Relaxed structures: ScHf2Co4Si4

In ScHf2Co4Si4, one Hf atom in 6 was replaced by Ti, Zr or Nb. All runs used one cell of 33 atoms, in which the atoms and the lattice relaxed.

ScHf2Co4Si4 (C2/m), relaxed in PBEsol:
{"group": "C2/m", "cell": {"a": 7.423, "b": 12.476, "c": 3.736, "beta": 120.2}, "sites": [["Co", "8j", 0.1983, 0.1756, 0.6982], ["Hf", "4h", 0, 0.3728, 0.5], ["Sc", "2a", 0, 0, 0], ["Si", "4g", 0, 0.2167, 0], ["Si", "4i", 0.1921, 0.5, 0.1921]]}

ScHf2Co4Si4 (C2/m), relaxed in HSE06:
{"group": "C2/m", "cell": {"a": 7.44, "b": 12.539, "c": 3.728, "beta": 120.04}, "sites": [["Co", "8j", 0.2014, 0.1766, 0.7013], ["Hf", "4h", 0, 0.3694, 0.5], ["Sc", "2a", 0, 0, 0], ["Si", "4g", 0, 0.2151, 0], ["Si", "4i", 0.1903, 0.5, 0.1901]]}

ScHf2Co4Si4 (C2/m), relaxed in HISS:
{"group": "C2/m", "cell": {"a": 7.398, "b": 12.487, "c": 3.728, "beta": 120.24}, "sites": [["Co", "8j", 0.202, 0.1769, 0.7017], ["Hf", "4h", 0, 0.368, 0.5], ["Sc", "2a", 0, 0, 0], ["Si", "4g", 0, 0.2144, 0], ["Si", "4i", 0.1896, 0.5, 0.1893]]}

Ti substituting for Hf in ScHf2Co4Si4 (C2/m), 1 in 6, relaxed in r2SCAN:
33
Lattice="-1.8672 -3.2222 -6.2322 1.8672 3.2222 -6.2322 7.4669 -6.4432 0" pbc="T T T"
Hf 3.751 -3.207 -10.88
Co 5.605 -5.155 -10.262
Co 1.852 -1.278 -10.274
Si 7.429 -6.45 -9.725
Si 1.867 -3.222 -8.944
Si 5.611 -3.188 -8.929
Co 3.765 -4.498 -8.424
Co 7.435 -4.508 -8.416
Co -0.031 -1.945 -8.424
Co 3.731 -1.94 -8.424
Ti 5.6 -6.443 -7.815
Hf 1.866 -0.001 -7.826
Si 3.768 -5.215 -6.259
Si -0.035 -1.229 -6.259
Si 3.764 -7.659 -6.25
Si 7.436 -5.227 -6.25
Sc 1.867 -3.222 -6.241
Sc 5.614 -3.207 -6.215
Sc 9.321 -3.236 -6.215
Si 3.737 -1.23 -6.23
Si 3.73 1.23 -6.23
Hf 5.6 -6.443 -4.647
Hf 1.85 -0.014 -4.648
Co 3.754 -4.49 -4.054
Co -0.021 -1.954 -4.054
Co 7.462 -4.51 -4.029
Co 3.748 -1.944 -4.042
Si 1.867 -3.222 -3.539
Si 5.638 -3.214 -3.492
Si -0.011 -0.034 -2.697
Co 5.632 -5.157 -2.184
Co 1.87 -1.282 -2.192
Hf 3.735 -3.22 -1.594

Ti substituting for Hf in ScHf2Co4Si4 (C2/m), 1 in 6, relaxed in PBEsol:
33
Lattice="-1.8588 -3.2087 -6.2097 1.8588 3.2087 -6.2097 7.4338 -6.4165 0" pbc="T T T"
Hf 3.735 -3.193 -10.848
Co 5.581 -5.133 -10.226
Co 1.843 -1.271 -10.239
Si 7.396 -6.424 -9.69
Si 1.858 -3.208 -8.91
Si 5.586 -3.172 -8.894
Co 3.748 -4.476 -8.393
Co 7.401 -4.487 -8.384
Co -0.031 -1.941 -8.393
Co 3.713 -1.932 -8.393
Ti 5.575 -6.417 -7.778
Hf 1.856 -0.001 -7.791
Si 3.749 -7.633 -6.226
Si 3.753 -5.186 -6.237
Si 7.402 -5.2 -6.226
Sc 1.858 -3.208 -6.219
Sc 5.59 -3.193 -6.192
Sc 9.278 -3.222 -6.192
Si -0.037 -1.23 -6.237
Si 3.721 -1.231 -6.208
Si 3.713 1.232 -6.208
Hf 5.575 -6.417 -4.636
Hf 1.841 -0.015 -4.638
Co 3.739 -4.468 -4.042
Co 7.429 -4.491 -4.016
Co -0.022 -1.949 -4.042
Co 3.732 -1.937 -4.029
Si 1.858 -3.208 -3.528
Si 5.614 -3.201 -3.48
Si -0.01 -0.036 -2.685
Co 5.608 -5.137 -2.174
Co 1.862 -1.276 -2.183
Hf 3.72 -3.207 -1.581

Ti substituting for Hf in ScHf2Co4Si4 (C2/m), 1 in 6, relaxed in HSE06:
33
Lattice="-1.8545 -3.219 -6.2407 1.8545 3.219 -6.2407 7.4144 -6.4358 0" pbc="T T T"
Hf 3.726 -3.204 -10.86
Co 5.565 -5.135 -10.267
Co 1.837 -1.294 -10.276
Si 7.375 -6.442 -9.76
Si 1.853 -3.218 -8.934
Si 5.573 -3.186 -8.918
Co 3.744 -4.516 -8.443
Co 7.379 -4.52 -8.436
Co -0.037 -1.92 -8.443
Co 3.706 -1.922 -8.445
Ti 5.56 -6.436 -7.87
Hf 1.853 -0.004 -7.871
Si 3.742 -7.643 -6.262
Si 3.745 -5.212 -6.269
Si 7.379 -5.229 -6.262
Si -0.038 -1.225 -6.269
Sc 1.853 -3.218 -6.247
Sc 5.576 -3.199 -6.224
Sc 9.254 -3.236 -6.224
Si 3.711 -1.223 -6.238
Si 3.704 1.224 -6.238
Hf 5.56 -6.436 -4.62
Hf 1.835 -0.014 -4.62
Co 3.728 -4.505 -4.045
Co 7.41 -4.518 -4.026
Co -0.022 -1.931 -4.045
Co 3.725 -1.924 -4.036
Si 1.853 -3.218 -3.565
Si 5.601 -3.211 -3.519
Si -0.012 -0.031 -2.678
Co 5.597 -5.133 -2.196
Co 1.855 -1.296 -2.204
Hf 3.708 -3.213 -1.63

Zr substituting for Hf in ScHf2Co4Si4 (C2/m), 1 in 6, relaxed in r2SCAN:
33
Lattice="-1.8788 -3.2222 -6.2684 1.8788 3.2222 -6.2684 7.5125 -6.4427 0" pbc="T T T"
Hf 3.751 -3.224 -10.933
Co 5.632 -5.164 -10.339
Co 1.882 -1.279 -10.335
Si 0.007 0.002 -9.824
Si 1.878 -3.222 -8.986
Si 5.631 -3.23 -8.988
Co 3.746 -4.5 -8.473
Co 7.525 -4.497 -8.475
Co 0.009 -1.944 -8.473
Co 3.757 -1.942 -8.471
Zr 5.634 -6.443 -7.866
Hf 1.878 0 -7.87
Si 3.748 -7.678 -6.266
Si 3.747 -5.212 -6.263
Si 7.52 -5.208 -6.266
Sc -1.875 -3.22 -6.27
Sc 1.878 -3.222 -6.266
Sc 5.631 -3.223 -6.27
Si 0.009 -1.231 -6.263
Si 3.756 -1.231 -6.269
Si 3.758 1.232 -6.269
Hf 5.634 -6.443 -4.664
Hf 1.884 0.003 -4.664
Co 3.752 -4.505 -4.063
Co 7.515 -4.5 -4.071
Co 0.004 -1.939 -4.063
Co 3.752 -1.942 -4.067
Si 5.628 -3.223 -3.555
Si 1.878 -3.222 -3.547
Si 7.516 -6.433 -2.719
Co 5.623 -5.167 -2.206
Co 1.878 -1.279 -2.202
Hf 3.757 -3.222 -1.602

Zr substituting for Hf in ScHf2Co4Si4 (C2/m), 1 in 6, relaxed in PBEsol:
33
Lattice="-1.8705 -3.2077 -6.2441 1.8705 3.2077 -6.2441 7.4795 -6.4141 0" pbc="T T T"
Hf 3.735 -3.209 -10.898
Co 5.608 -5.142 -10.3
Co 1.873 -1.272 -10.296
Si 0.005 0.002 -9.786
Si 5.607 -3.216 -8.951
Si 1.87 -3.207 -8.949
Co 3.731 -4.478 -8.438
Co 7.491 -4.475 -8.44
Co 0.009 -1.936 -8.438
Co 3.741 -1.935 -8.436
Zr 5.609 -6.414 -7.829
Hf 1.87 0 -7.833
Si 3.733 -7.65 -6.242
Si 3.732 -5.182 -6.24
Si 7.486 -5.178 -6.242
Sc -1.867 -3.205 -6.245
Sc 1.87 -3.207 -6.242
Sc 5.606 -3.209 -6.245
Si 0.007 -1.232 -6.24
Si 3.739 -1.232 -6.245
Si 3.741 1.233 -6.245
Hf 5.609 -6.414 -4.653
Hf 1.875 0.003 -4.654
Co 7.482 -4.478 -4.056
Co 3.737 -1.935 -4.052
Co 3.736 -4.483 -4.049
Co 0.003 -1.932 -4.049
Si 1.87 -3.207 -3.535
Si 5.605 -3.209 -3.542
Si 7.483 -6.405 -2.707
Co 5.599 -5.146 -2.196
Co 1.869 -1.272 -2.192
Hf 3.74 -3.207 -1.588

Zr substituting for Hf in ScHf2Co4Si4 (C2/m), 1 in 6, relaxed in HSE06:
33
Lattice="-1.8669 -3.2198 -6.2755 1.8669 3.2198 -6.2755 7.4623 -6.4367 0" pbc="T T T"
Hf 3.728 -3.22 -10.91
Co 5.595 -5.14 -10.337
Co 1.868 -1.296 -10.335
Si 0.004 0.002 -9.855
Si 1.865 -3.219 -8.973
Si 5.595 -3.223 -8.974
Co 3.724 -4.513 -8.495
Co 7.47 -4.512 -8.496
Co 0.006 -1.925 -8.495
Co 3.731 -1.921 -8.492
Zr 5.596 -6.437 -7.911
Hf 1.865 0.001 -7.915
Si 3.727 -7.664 -6.274
Si 3.725 -5.213 -6.272
Si 7.466 -5.21 -6.274
Sc -1.864 -3.22 -6.275
Sc 1.865 -3.219 -6.275
Sc 5.595 -3.218 -6.275
Si 0.005 -1.224 -6.272
Si 3.732 -1.223 -6.276
Si 3.733 1.226 -6.276
Hf 5.596 -6.437 -4.634
Hf 1.869 0.002 -4.634
Co 3.728 -4.517 -4.058
Co 7.464 -4.515 -4.061
Co 0.002 -1.921 -4.058
Co 3.729 -1.922 -4.059
Si 1.865 -3.219 -3.575
Si 5.594 -3.219 -3.58
Si 0.002 0.005 -2.698
Co 5.589 -5.143 -2.22
Co 1.866 -1.297 -2.216
Hf 3.732 -3.219 -1.64

Nb substituting for Hf in ScHf2Co4Si4 (C2/m), 1 in 6, relaxed in r2SCAN:
33
Lattice="-1.8712 -3.2201 -6.2372 1.8712 3.2201 -6.2372 7.4848 -6.4401 0" pbc="T T T"
Hf 3.75 -3.212 -10.885
Co 5.618 -5.146 -10.267
Co 1.861 -1.28 -10.283
Si 7.46 -6.444 -9.755
Si 1.871 -3.22 -8.947
Si 5.62 -3.184 -8.937
Co 3.772 -4.501 -8.432
Co 7.451 -4.506 -8.425
Co -0.03 -1.939 -8.432
Co 3.739 -1.939 -8.43
Nb 5.614 -6.44 -7.805
Hf 1.868 0.001 -7.833
Si 3.761 -5.209 -6.254
Si -0.018 -1.231 -6.254
Si 3.758 -7.666 -6.245
Si 7.469 -5.214 -6.245
Sc 1.871 -3.22 -6.241
Sc 5.619 -3.213 -6.23
Si 3.744 -1.231 -6.238
Si 3.741 1.231 -6.238
Sc 1.866 3.213 -6.23
Hf 5.614 -6.44 -4.646
Hf 1.863 -0.008 -4.648
Co 3.758 -4.492 -4.059
Co -0.015 -1.948 -4.059
Co 7.481 -4.514 -4.029
Co 3.752 -1.94 -4.046
Si 1.871 -3.22 -3.537
Si 5.639 -3.216 -3.518
Si -0.006 -0.036 -2.7
Co 5.647 -5.154 -2.187
Co 1.875 -1.281 -2.192
Hf 3.746 -3.222 -1.596

Nb substituting for Hf in ScHf2Co4Si4 (C2/m), 1 in 6, relaxed in PBEsol:
33
Lattice="-1.8632 -3.206 -6.2149 1.8632 3.206 -6.2149 7.4527 -6.412 0" pbc="T T T"
Hf 3.734 -3.198 -10.853
Co 5.594 -5.124 -10.231
Co 1.853 -1.273 -10.248
Si 7.427 -6.416 -9.722
Si 1.863 -3.206 -8.912
Si 5.596 -3.168 -8.903
Co 3.757 -4.478 -8.402
Co 7.419 -4.485 -8.393
Co -0.03 -1.934 -8.402
Co 3.722 -1.931 -8.399
Nb 5.589 -6.412 -7.77
Hf 1.858 0.002 -7.798
Si 3.743 -7.64 -6.222
Si 3.745 -5.18 -6.232
Si 7.436 -5.184 -6.222
Sc 1.863 -3.206 -6.219
Sc 5.595 -3.2 -6.207
Sc 9.31 -3.212 -6.207
Si -0.019 -1.232 -6.232
Si 3.728 -1.232 -6.217
Si 3.725 1.232 -6.217
Hf 5.589 -6.412 -4.636
Hf 1.856 -0.008 -4.639
Co 3.742 -4.47 -4.047
Co 7.448 -4.494 -4.016
Co -0.016 -1.942 -4.047
Co 3.737 -1.933 -4.033
Si 1.863 -3.206 -3.527
Si 5.615 -3.202 -3.507
Si -0.006 -0.037 -2.688
Co 5.623 -5.133 -2.178
Co 1.867 -1.275 -2.184
Hf 3.731 -3.207 -1.584

Nb substituting for Hf in ScHf2Co4Si4 (C2/m), 1 in 6, relaxed in HSE06:
33
Lattice="-1.857 -3.2176 -6.2452 1.857 3.2176 -6.2452 7.4264 -6.4344 0" pbc="T T T"
Hf 3.722 -3.205 -10.869
Co 5.569 -5.131 -10.268
Co 1.841 -1.296 -10.283
Si 7.399 -6.434 -9.788
Si 1.856 -3.217 -8.937
Si 5.577 -3.179 -8.928
Co 3.749 -4.517 -8.453
Co -0.037 -1.918 -8.453
Co 3.709 -1.922 -8.451
Co 7.388 -4.514 -8.447
Hf 1.856 -0.002 -7.875
Nb 5.57 -6.435 -7.847
Si 3.735 -7.653 -6.258
Si 3.738 -5.206 -6.264
Si 7.404 -5.216 -6.258
Si -0.025 -1.228 -6.264
Sc 1.856 -3.217 -6.249
Sc 5.577 -3.205 -6.236
Si 3.714 -1.226 -6.246
Si 3.713 1.226 -6.246
Sc 1.85 3.205 -6.236
Hf 5.57 -6.435 -4.626
Hf 1.848 -0.012 -4.623
Co 3.728 -4.506 -4.049
Co 7.428 -4.521 -4.023
Co -0.015 -1.929 -4.049
Co 3.729 -1.921 -4.038
Si 1.856 -3.217 -3.564
Si 5.598 -3.218 -3.542
Si -0.007 -0.038 -2.682
Co 5.608 -5.138 -2.202
Co 1.861 -1.295 -2.206
Hf 3.714 -3.215 -1.63

Nb substituting for Hf in ScHf2Co4Si4 (C2/m), 1 in 6, relaxed in HISS:
33
Lattice="-1.8552 -3.1955 -6.2181 1.8552 3.1955 -6.2181 7.419 -6.3899 0" pbc="T T T"
Hf 3.719 -3.184 -10.805
Co 5.56 -5.092 -10.219
Co 1.84 -1.293 -10.234
Si 7.392 -6.388 -9.755
Si 1.855 -3.195 -8.888
Si 5.573 -3.167 -8.88
Co 3.741 -4.491 -8.421
Co 7.39 -4.489 -8.418
Co -0.032 -1.899 -8.421
Co 3.707 -1.905 -8.418
Hf 1.854 -0.003 -7.857
Nb 5.564 -6.39 -7.834
Si 3.732 -7.594 -6.232
Si 3.734 -5.172 -6.235
Si 7.396 -5.186 -6.232
Sc 1.855 -3.195 -6.222
Sc 5.576 -3.184 -6.209
Sc 9.263 -3.205 -6.209
Si -0.024 -1.218 -6.235
Si 3.712 -1.214 -6.218
Si 3.707 1.215 -6.218
Hf 5.564 -6.39 -4.593
Hf 1.846 -0.011 -4.586
Co 3.723 -4.48 -4.024
Co 7.423 -4.493 -4.001
Co -0.013 -1.91 -4.024
Co 3.724 -1.902 -4.016
Si 1.855 -3.195 -3.558
Si 5.592 -3.196 -3.537
Si -0.009 -0.028 -2.661
Co 5.593 -5.096 -2.2
Co 1.858 -1.29 -2.199
Hf 3.711 -3.191 -1.638
